Relaxed structures: TiV5

The outermost plane of V on both faces of a (110) film of TiV5 was replaced by Cr or Nb. The film has 24 atoms in its cell. They relaxed, at the in-plane lattice that an earlier step gave it.

A (110) film of TiV5, about 14 Å thick ({211} on the underlying cubic axes), relaxed in PBEsol:
24
Lattice="4.9802 -0.0046 0 -2.203 4.4807 0 0 0 26.3507" pbc="T T F"
V 1.967 3.866 6.738
V 1.012 1.329 6.757
Ti -0.522 3.377 7.642
V 3.066 1.14 7.929
V 0.355 0.792 8.943
V 1.77 3.028 8.89
V 2.646 0.336 10.196
V -0.999 2.662 10.188
V 4.925 0.063 11.329
Ti 1.33 2.301 11.37
V 3.67 1.955 12.526
V -0.069 4.225 12.562
V 0.647 1.595 13.824
V 2.184 3.806 13.789
Ti 2.987 1.25 14.981
V -0.607 3.487 15.022
V 0.336 0.893 16.162
V 1.672 3.214 16.154
V -1.017 2.762 17.408
V 2.548 0.523 17.461
V 1.252 2.411 18.421
Ti 4.839 0.173 18.709
V 3.305 2.221 19.593
V 0.148 4.165 19.612

A (110) film of TiV5, about 14 Å thick ({211} on the underlying cubic axes), with Cr for the outermost V, relaxed in PBEsol:
24
Lattice="4.9802 -0.0046 0 -2.203 4.4807 0 0 0 25.8746" pbc="T T F"
Cr 0.838 1.323 6.652
Cr 2.024 3.734 6.651
Ti -0.581 3.311 7.417
V 2.986 1.05 7.615
V 0.322 0.795 8.696
V 1.748 3.023 8.655
V 2.611 0.338 9.964
V -1.042 2.638 9.98
V 4.893 0.059 11.11
Ti 1.3 2.299 11.13
V 3.644 1.952 12.277
V -0.072 4.228 12.328
V 2.187 3.803 13.547
V 0.674 1.598 13.597
Ti 3.017 1.251 14.744
V -0.576 3.491 14.764
V 0.379 0.917 15.894
V 1.707 3.212 15.911
V 2.57 0.528 17.22
V -0.985 2.76 17.179
V 1.331 2.501 18.26
Ti -0.082 0.244 18.458
Cr 3.48 2.227 19.223
Cr 0.091 4.297 19.224

A (110) film of TiV5, about 14 Å thick ({211} on the underlying cubic axes), with Nb for the outermost V, relaxed in PBEsol:
24
Lattice="4.9802 -0.0046 0 -2.203 4.4807 0 0 0 25.8746" pbc="T T F"
Nb 2.008 3.883 6.242
Nb 1.031 1.377 6.252
Ti -0.475 3.433 7.432
V 3.124 1.219 7.619
V 0.378 0.841 8.698
V 1.814 3.064 8.652
V 2.675 0.366 9.921
V -0.981 2.693 9.936
V 4.93 0.068 11.096
Ti 1.338 2.304 11.131
V 3.672 1.954 12.293
V -0.071 4.227 12.329
V 2.186 3.804 13.546
V 0.646 1.596 13.582
Ti 2.98 1.246 14.744
V -0.613 3.482 14.778
V 0.318 0.862 15.938
V 1.643 3.184 15.953
V 2.504 0.486 17.222
V -1.041 2.714 17.177
V 1.194 2.331 18.256
Ti 4.792 0.118 18.443
Nb 3.287 2.174 19.623
Nb 0.107 4.148 19.633
